Relaxed structures: CdZnS2

In CdZnS2, a fraction x of the S atoms was replaced by Se. Every composition used one cell of 8 atoms with 4 of these sites, and the atoms and the lattice relaxed.

CdZnSeS (I212121), relaxed in PBEsol (VASP):
{"group": "I2_12_12_1", "cell": {"a": 5.692, "b": 5.701, "c": 11.569}, "sites": [["Cd", "4a", 0.2353, 0, 0.25], ["S", "4c", 0, 0.25, 0.3878], ["Se", "4c", 0, 0.25, 0.8871], ["Zn", "4b", 0.25, 0.4825, 0.5]]}
